Computed properties of Ru2GeSb (Pmc21)

Ru2GeSb was modelled from Rh2GeSb (Pmc21) by replacing Rh by Ru.

Method
Our DFT code relaxed the cell in r2SCAN, with our DFT code's soft PAW datasets, plane waves to 500 eV, Gaussian smearing of 0.1 eV. A copy was also relaxed with PBEsol (our DFT code).

Computing times, on virtual CPUs of a shared AMD EPYC server
Method | k-points | One run
r2SCAN (our DFT code) | 10×6×6 | 2.4 min on 1 CPU
PBEsol (our DFT code) | 10×6×6 | 92 s on 1 CPU
TPSS (VASP) | 10×6×6 | not given
HSE06 (our DFT code) | 8×5×5 | 1.9 min on 4 CPUs
HISS+SOC (our DFT code) | 8×5×5 | 5.8 min on 16 CPUs
One run is the wall time to compute the 8-atom cell from scratch, at fixed geometry with those k-points, plus any analysis of its bands, orbitals and charges, which differs between methods.

The cell's proportions changed by 25% as it relaxed. The resistivity is only the part that phonons cause in a perfect, ordered crystal, by the Boltzmann equation with harmonic phonons and no thermal expansion. In tests, half of 74 compounds measured 1.1 to 2 times r2SCAN's value, or 1.2 to 2.1 times PBEsol's, in part from their defects. A quarter measured more, carbides often several times as much, and a few about a third less than was computed. The mean over directions is the inverse of the mean conductivity, and is near a polycrystal's value.

Structure
The crystal is orthorhombic (Pmc21). Its primitive cell in fractional coordinates:
a, b, c = 3.206, 6.8, 6.093 Å; α, β, γ = 90°, 90°, 90°
Ge 0 0.3238 0.28
Ge 0 0.6762 0.78
Ru 0 0.0681 0.0053
Ru 0 0.9319 0.5053
Ru 0.5 0.4665 0.991
Ru 0.5 0.5335 0.491
Sb 0.5 0.1889 0.6845
Sb 0.5 0.8111 0.1845

Stability
At 0 K, r2SCAN finds no imaginary vibration in a supercell of 128 atoms.

Properties
Property | r2SCAN | PBEsol
Formation energy (eV/atom) | −0.158 | −0.155
Volume per atom (Å³) | 16.60 | 16.29
Resistivity from phonons at 300 K (mean over directions), in μΩ cm | 86.8 | 90.7
Bulk modulus (GPa) | n/a | 173

It has no band gap in r2SCAN, and the states at the Fermi level are mainly Ru d. It has none in HSE06 or HISS+SOC either.